Computed properties of Pb2ZrHfO6 (Pmm2)

Pb2ZrHfO6 was built from Pb2ZrTiO6 (Pmm2; itself made from PbTiO3 by substitution) by replacing Ti by Hf.

How was it computed?
Structure relaxed by PBEsol in a DFT program. Also run on that structure: the hybrid HSE06. Relaxed separately: the machine-learned potential SevenNet-l3i5 and r2SCAN.

Computing times, on virtual CPUs of a shared Intel Xeon (Granite Rapids) server
Method | k-points | One run
PBEsol | 7×4×7 | 3.4 min on 1 CPU
r2SCAN | 7×4×7 | 2.2 min on 1 CPU
HSE06 | 4×2×4 | 6.3 min on 1 CPU
SevenNet-l3i5 | n/a | under 1 s on 1 CPU
One run is the wall time to compute the 10-atom cell from scratch, at fixed geometry with those k-points, plus any analysis of its bands, orbitals and charges, which differs between methods.

A machine-learned potential finds that this structure, once disturbed, distorts and gains at least 11 meV per atom. Spin-orbit coupling is left out of the properties listed below, though the crystal holds Pb.

Where are the atoms?
data_Pb2ZrHfO6
_symmetry_space_group_name_H-M 'Pmm2'
_symmetry_Int_Tables_number 25
_cell_length_a 4.109
_cell_length_b 8.221
_cell_length_c 4.226
_cell_angle_alpha 90
_cell_angle_beta 90
_cell_angle_gamma 90
loop_
_atom_site_label
_atom_site_fract_x
_atom_site_fract_y
_atom_site_fract_z
O1 0.5 0.2489 0.5124
O2 0 0 0.5096
O3 0.5 0 0.9728
O4 0 0.5 0.5156
O5 0.5 0.5 0.9729
Hf1 0.5 0 0.4411
Zr1 0.5 0.5 0.4398
Pb1 0 0.2492 0.8715

Hf has 6 O at 1.98 to 2.25 Å; Zr has 6 O at 1.97 to 2.25 Å; Pb has 8 O at 2.55 to 2.94 Å.

What is known of its stability?
At 0 K, PBEsol finds a vibration that is very soft or unstable.

What does the calculation predict?
Property | PBEsol | HSE06 | SevenNet-l3i5 | r2SCAN
Band gap (eV) | 2.14 | 3.20 | n/a | 2.62
Formation energy (eV/atom) | −2.540 | n/a | −2.494 | −2.727
Volume per atom (Å³) | 14.28 | n/a | 14.86 | 14.46
Harmonic-mean electron mass (m_e) | n/a | n/a | n/a | 0.333

In PBEsol the gap is indirect; the valence edge is mainly O p and Pb s; the conduction edge is mainly Pb p.